Magnetic moments of Gd2Si2O7 (C2/m)

The starting structure is that of Sm2Ge2O7 (C2/m), with Sm replaced by Gd, and Ge replaced by Si.

Method
VASP relaxed the atoms and the lattice in PBE+U, with PBE PAW potentials (O, Si, Gd), a 520 eV cutoff, Gaussian smearing of 0.05 eV, U = 6 eV on Gd f and 4×4×5 k-points along the computed cell's own vectors. The spins are collinear and spin–orbit coupling is left out, so no moment has an orbital part. An atom's moment is the part within a sphere round it, so the atoms' moments needn't add up to the cell's. In a test, a search of spin orders like the one below ended with antiparallel spins for three in four known antiferromagnets, and with parallel ones for seven in eight ferromagnets.

Computing times, on virtual CPUs of a shared Intel Xeon server
Method | k-points | Work | Runs | Total CPU time
PBE+U (VASP) | 4×4×5 | 1 cell of 11 atoms, relaxed | 6 | 7.2 h
A total includes any relaxation, mostly from another method's geometry, and further runs for band edges, spin states, other properties or references, whose cells and meshes can differ.

The PBE+U formation energy is against the pure elements, each relaxed by the same method. It includes the fitted corrections of Wang et al. (2021) that the Materials Project uses: −0.687 eV for each O. In a test on known compounds, such values lay typically 0.05 eV per atom from measured enthalpies, and over 0.18 in one case of ten. It doesn't show whether the crystal is stable against other compounds.

Structure
The crystal is monoclinic, C2/m (No. 12), with a = 7.023 Å, b = 9.214 Å, c = 4.802 Å, β = 101.6°. These and the sites are of the conventional cell, and the computed one has 11 atoms.

Element | Site | Position | Spin moment in PBE+U (μB)
O | 8j | 0.2655, 0.3531, 0.2762 | −0.02
O | 4i | 0.3767, 0, 0.2121 | −0.01
O | 2a | 0, 0, 0 | 0.00
Si | 4i | 0.7841, 0, 0.0872 | 0.00
Gd | 4h | 0, 0.3066, 1/2 | 6.84

Results
Net spin moment of the 11-atom cell: PBE+U gives 14.00 μB
Formation energy: PBE+U gives −3.626 eV/atom
Volume: PBE+U gives 13.83 Å³ per atom

In PBE+U the state given has parallel spins, and a gap at the computed k-points. Its spins started with sizes of 7 μB on Gd. The crystal was first relaxed from a start with parallel spins, and two other patterns of signs were then tried at that geometry. The first state is the one given. The nearest other had antiparallel spins that cancel, and lay within 1 meV per atom of Gd of it, above or below. So small a difference leaves the true order open. The relaxation kept the symmetry of the atoms and their starting spins. Any distortions of under 0.02 Å were then averaged out.